Crystal record: HfZr3Si4C8 (Cm)

This crystal was modelled from HfSiC2 (Cm; itself made from SiC by substitution) by replacing 75% of the Hf by Zr in an ordered pattern.

We optimised the atoms and lattice with plane-wave PBEsol, keeping the symmetry. For comparison we relaxed it with the machine-learned potential PET-MAD-S 1.6.

Computing times, on virtual CPUs of a shared Intel Xeon (Granite Rapids) server
Method | k-points | One run
PBEsol | 8×5×8 | 3.6 min on 2 CPUs
PET-MAD-S 1.6 | n/a | under 1 s on 1 CPU
One run is the wall time to compute the 16-atom cell from scratch, at fixed geometry with those k-points, plus any analysis of its bands, orbitals and charges, which differs between methods.

The formation energy's elemental references include diamond-cubic C. In PBEsol, the conduction edge lies off the points of symmetry and was only roughly located, which at times puts the electron mass 10% or more off. In PBEsol, the valence edge lies off the points of symmetry and was only roughly located, which at times puts the hole mass 10% or more off.

data_HfZr3Si4C8
_symmetry_space_group_name_H-M 'Cm'
_symmetry_Int_Tables_number 8
_cell_length_a 21.676
_cell_length_b 3.295
_cell_length_c 5.802
_cell_angle_alpha 90
_cell_angle_beta 102.12
_cell_angle_gamma 90
loop_
_atom_site_label
_atom_site_fract_x
_atom_site_fract_y
_atom_site_fract_z
C1 0.6139 0 0.2368
C2 0.374 0 0.6675
C3 0.7742 0 0.7918
C4 0.0006 0 0.9974
C5 0.1426 0 0.8032
C6 0.8729 0 0.25
C7 0.232 0 0.3428
C8 0.4955 0 0.4537
Si1 0.5253 0 0.1678
Si2 0.2885 0 0.6464
Si3 0.1453 0 0.1393
Si4 0.4068 0 0.4011
Hf1 0.6734 0 0.6104
Zr1 0.8952 0 0.8998
Zr2 0.0363 0 0.6764
Zr3 0.7717 0 0.1637

Hf has 4 C at 2.17 to 2.28 Å; Si has 4 C at 1.83 to 2.00 Å.

Property | PBEsol | PET-MAD-S 1.6
Band gap (eV) | 0.52 | n/a
Formation energy (eV/atom) | −0.044 | −0.166
Volume per atom (Å³) | 12.66 | 12.75
Bulk modulus (GPa) | n/a | 167
Harmonic-mean electron mass (m_e) | 0.757 | n/a
Harmonic-mean hole mass (m_e) | 1.81 | n/a

In PBEsol the gap is indirect; the valence edge is mainly C p and Zr d.

At 0 K, PET-MAD-S 1.6 finds no imaginary vibration in a supercell of 32 atoms.